Relaxed structures: Mo2V2STe7

In Mo2V2STe7, one V atom in 6 (6-fold site) was replaced by Cr or Fe. All runs used one cell of 36 atoms, in which the atoms and the lattice relaxed.

Mo2V2STe7 (P3m1), spin-polarized, relaxed in rVV10:
{"group": "P3m1", "cell": {"a": 3.575, "c": 27.637}, "sites": [["Mo", "1a", 0, 0, 0.121], ["Mo", "1a", 0, 0, 0.6335], ["S", "1a", 0, 0, 0.8147], ["Te", "1a", 0, 0, 0.3131], ["Te", "1a", 0, 0, 0.4419], ["Te", "1a", 0, 0, 0.9285], ["Te", "1b", "1/3", "2/3", 0.0546], ["Te", "1b", "1/3", "2/3", 0.1873], ["Te", "1b", "1/3", "2/3", 0.5672], ["Te", "1b", "1/3", "2/3", 0.6999], ["V", "1b", "1/3", "2/3", 0.3776], ["V", "1b", "1/3", "2/3", 0.8606]]}

Cr substituting for V (6-fold site) in Mo2V2STe7 (P3m1), 1 in 6, spin-polarized, relaxed in rVV10:
{"group": "P31m", "cell": {"a": 6.181, "c": 27.615}, "sites": [["Cr", "1a", 0, 0, 0.6225], ["Mo", "3c", 0, 0.3336, 0.8785], ["Mo", "3c", 0, 0.3336, 0.367], ["S", "3c", 0, 0.3333, 0.1854], ["Te", "1a", 0, 0, 0.3006], ["Te", "1a", 0, 0, 0.4333], ["Te", "1a", 0, 0, 0.8122], ["Te", "1a", 0, 0, 0.945], ["Te", "2b", "1/3", "2/3", 0.3005], ["Te", "2b", "1/3", "2/3", 0.4335], ["Te", "2b", "1/3", "2/3", 0.812], ["Te", "2b", "1/3", "2/3", 0.9451], ["Te", "3c", 0, 0.3321, 0.5587], ["Te", "3c", 0, 0.3322, 0.6862], ["Te", "3c", 0, 0.3333, 0.0714], ["V", "1a", 0, 0, 0.1393], ["V", "2b", "1/3", "2/3", 0.1393], ["V", "2b", "1/3", "2/3", 0.6224]]}

Fe substituting for V (6-fold site) in Mo2V2STe7 (P3m1), 1 in 6, spin-polarized, relaxed in rVV10 (doubtful):
{"group": "P31m", "cell": {"a": 6.17, "c": 27.597}, "sites": [["Fe", "1a", 0, 0, 0.6225], ["Mo", "3c", 0, 0.3341, 0.8781], ["Mo", "3c", 0, 0.3342, 0.3673], ["S", "3c", 0, 0.3333, 0.1856], ["Te", "1a", 0, 0, 0.3009], ["Te", "1a", 0, 0, 0.4336], ["Te", "1a", 0, 0, 0.8118], ["Te", "1a", 0, 0, 0.9446], ["Te", "2b", "1/3", "2/3", 0.3007], ["Te", "2b", "1/3", "2/3", 0.4341], ["Te", "2b", "1/3", "2/3", 0.8113], ["Te", "2b", "1/3", "2/3", 0.9448], ["Te", "3c", 0, 0.3254, 0.5599], ["Te", "3c", 0, 0.3255, 0.6851], ["Te", "3c", 0, 0.3333, 0.0714], ["V", "1a", 0, 0, 0.1394], ["V", "2b", "1/3", "2/3", 0.1394], ["V", "2b", "1/3", "2/3", 0.6225]]}
